Relaxed structures: CuMoO4

In CuMoO4, one O atom in 16 (next to 1 Cu and 1 Mo) was replaced by F or S. All runs used one cell of 24 atoms, in which the atoms and the lattice relaxed.

CuMoO4 (P-1), spin-polarized, not the ground state, relaxed in r2SCAN0:
{"group": "P-1", "cell": {"a": 4.744, "b": 4.832, "c": 5.841, "alpha": 89.15, "beta": 80.43, "gamma": 87.21}, "sites": [["Cu", "2i", 0.0111, 0.2442, 0.3451], ["Mo", "2i", 0.4623, 0.2578, 0.8238], ["O", "2i", 0.2355, 0.8989, 0.3778], ["O", "2i", 0.2502, 0.4293, 0.6484], ["O", "2i", 0.2834, 0.9567, 0.906], ["O", "2i", 0.2899, 0.4267, 0.1218]]}

F substituting for O (next to 1 Cu and 1 Mo) in CuMoO4 (P-1), 1 in 16, spin-polarized, not the ground state, relaxed in r2SCAN:
24
Lattice="-4.4998 4.9088 0.1601 4.841 4.8341 -0.0859 3.92 -0.1491 -5.9035" pbc="T T T"
O 7.538 4.966 -5.433
O 2.836 5.021 -5.285
O 5.367 1.935 -5.229
O 5.563 6.839 -5.223
Mo 6.534 3.378 -4.904
Mo 1.904 3.561 -4.774
Cu 4.42 5.966 -3.912
O 3.112 2.713 -3.808
Cu -0.318 5.99 -3.789
O 3.273 7.564 -3.751
O 5.473 4.272 -3.724
O 0.774 4.341 -3.576
O 3.48 5.305 -2.262
O -1.205 5.305 -2.153
O 0.968 2.035 -2.077
Cu 4.527 3.629 -2.044
F 1.179 6.873 -2.031
Cu -0.119 3.654 -1.916
Mo -2.323 6.095 -0.961
Mo 2.544 5.964 -0.853
O -1.317 2.798 -0.639
O 1.366 4.63 -0.572
O -1.165 7.651 -0.583
O -3.278 4.641 -0.453

F substituting for O (next to 1 Cu and 1 Mo) in CuMoO4 (P-1), 1 in 16, spin-polarized, not the ground state, relaxed in PBEsol:
24
Lattice="-4.4574 4.9006 0.2076 4.7943 4.8249 -0.1075 3.9258 -0.1664 -5.914" pbc="T T T"
O 7.534 4.953 -5.435
O 5.336 1.908 -5.258
O 2.854 5.017 -5.268
O 5.541 6.808 -5.237
Mo 6.461 3.373 -4.944
Mo 1.893 3.547 -4.77
Cu 4.382 5.956 -3.924
O 3.123 2.701 -3.809
Cu -0.307 5.968 -3.768
O 3.266 7.542 -3.752
O 5.43 4.268 -3.738
O 0.789 4.329 -3.557
O 3.465 5.294 -2.261
O 0.966 2.02 -2.073
Cu 4.501 3.62 -2.052
O -1.167 5.279 -2.122
F 1.175 6.837 -2.013
Cu -0.084 3.637 -1.892
Mo -2.261 6.077 -0.915
Mo 2.55 5.961 -0.843
O -1.286 2.79 -0.614
O 1.37 4.59 -0.548
O -1.138 7.635 -0.55
O -3.241 4.601 -0.421
